TiRu3B (Pm-3m)

TiRu3B was modelled from TaRu3B (Pm-3m) by replacing Ta by Ti.

Method
The geometry is from r2SCAN (our DFT code, 500 eV cutoff) under symmetry constraints. Values from PBEsol (our DFT code) follow a separate relaxation.

Computing times, on virtual CPUs of a shared AMD EPYC server
Method | k-points | One run
r2SCAN (our DFT code) | 9×9×9 | 20 s on 1 CPU
PBEsol (our DFT code) | 9×9×9 | 11 s on 1 CPU
r2SCAN+rVV10 (VASP) | 9×9×9 | not given
MS1 (VASP) | 9×9×9 | not given
HSE06 (our DFT code) | 7×7×7 | 32 s on 2 CPUs
HSE03+SOC (our DFT code) | 7×7×7 | 83 s on 8 CPUs
One run is the wall time to compute the 5-atom cell from scratch, at fixed geometry with those k-points, plus any analysis of its bands, orbitals and charges, which differs between methods.

The plasma energy is the unscreened one, from the bands' slopes on the Fermi surface, which was sampled on a fine grid of its own, and not on the k-mesh. It is not the plasmon's energy, which is shifted by transitions between bands. Among metals that have been measured, Drude fits to optical data mostly come within 10% of such values for simple and noble metals. They are up to about 40% lower for transition metals and their compounds, and lower still for strongly correlated ones. The resistivity is only the part that phonons cause in a perfect, ordered crystal, by the Boltzmann equation with harmonic phonons and no thermal expansion. In tests, half of 74 compounds measured 1.1 to 2 times r2SCAN's value, or 1.2 to 2.1 times PBEsol's, in part from their defects. A quarter measured more, carbides often several times as much, and a few about a third less than was computed.

Properties
Method | Formation energy (eV/atom) | Volume per atom (Å³) | Resistivity from phonons at 300 K (mean over directions), in μΩ cm | Drude plasma energy (mean over directions), in eV
r2SCAN | −0.344 | 13.09 | 16.7 | 4.27
PBEsol | −0.296 | 12.91 | 16.0 | 4.31

It has no band gap in r2SCAN, and the states at the Fermi level are mainly Ru d. It has none in HSE06 or HSE03+SOC either.

Stability
At 0 K, r2SCAN finds no imaginary vibration in a supercell of 135 atoms, though the machine-learned potential SevenNet-0 finds a vibration that is very soft or unstable.

Structure
The crystal is cubic (Pm-3m). Its primitive cell in extended XYZ format, in Å:
5
Lattice="4.0302 0 0 0 4.0302 0 0 0 4.0302" pbc="T T T"
B 2.015 2.015 2.015
Ru 0 2.015 2.015
Ru 2.015 0 2.015
Ru 2.015 2.015 0
Ti 0 0 0